Relaxed structures: PbSiGe2

One point defect at a time was put into PbSiGe2: Ge vacancy; F interstitial. The perfect cell has 32 atoms. Its lattice was held, and the atoms relaxed.

A neutral Ge vacancy in PbSiGe2 (P-4m2), 32-atom cell, relaxed in PBEsol (GPAW):
{"group": "Fmm2", "cell": {"a": 16.608, "b": 16.608, "c": 12.008}, "sites": [["Ge", "4a", 0, 0, 0.011], ["Ge", "8b", 0.25, 0.25, 0.0154], ["Ge", "8c", 0, 0.2459, 0.5136], ["Ge", "8d", 0.2457, 0, 0.0173], ["Ge", "16e", 0.1134, 0.1237, 0.24], ["Ge", "16e", 0.1265, 0.122, 0.7256], ["Pb", "8c", 0, 0.0949, 0.4126], ["Pb", "8c", 0, 0.1278, 0.868], ["Pb", "16e", 0.2469, 0.1236, 0.3714], ["Si", "8d", 0.1208, 0, 0.1271], ["Si", "8d", 0.1231, 0, 0.6062], ["Si", "16e", 0.1239, 0.2487, 0.1262]]}

A neutral F interstitial in PbSiGe2 (P-4m2), 32-atom cell, relaxed in PBEsol (GPAW):
33
Lattice="8.3039 0 6.0041 0 8.3039 6.0041 -8.3039 0 6.0041" pbc="T T T"
Pb 2.035 2.157 3.068
Ge 4.142 0.704 3.827
Ge -4.164 2.044 4.677
Ge -0.066 6.214 4.667
Ge -0.039 2.085 4.756
Si -0.037 4.185 6.043
Si -4.165 0.092 6.086
Si -4.164 3.998 6.074
Ge 2.062 0.04 7.314
Ge 6.216 0.038 7.313
Ge -6.32 0.138 7.294
Ge -2.006 0.132 7.287
Ge -2.104 4.208 7.37
Ge 2.043 4.266 7.361
Pb 2.044 2.141 9.002
Pb 6.232 2.141 8.998
Pb 2.143 6.366 9.019
Pb -2.054 2.152 9.06
Pb -2.089 6.306 9.054
Ge 0.043 6.212 10.668
Ge -4.168 6.42 10.749
Ge 0.008 2.085 10.763
Ge 4.135 6.025 10.812
F -4.151 3.241 11.027
Si 0.01 4.186 12.048
Si 0.027 8.259 11.972
Si 8.255 8.26 11.976
Si -4.162 4.471 12.142
Si 4.138 8.106 12.051
Ge 2.079 4.204 13.373
Ge -2.066 4.274 13.372
Pb -2.17 6.373 15.032
Pb 2.06 6.304 15.053
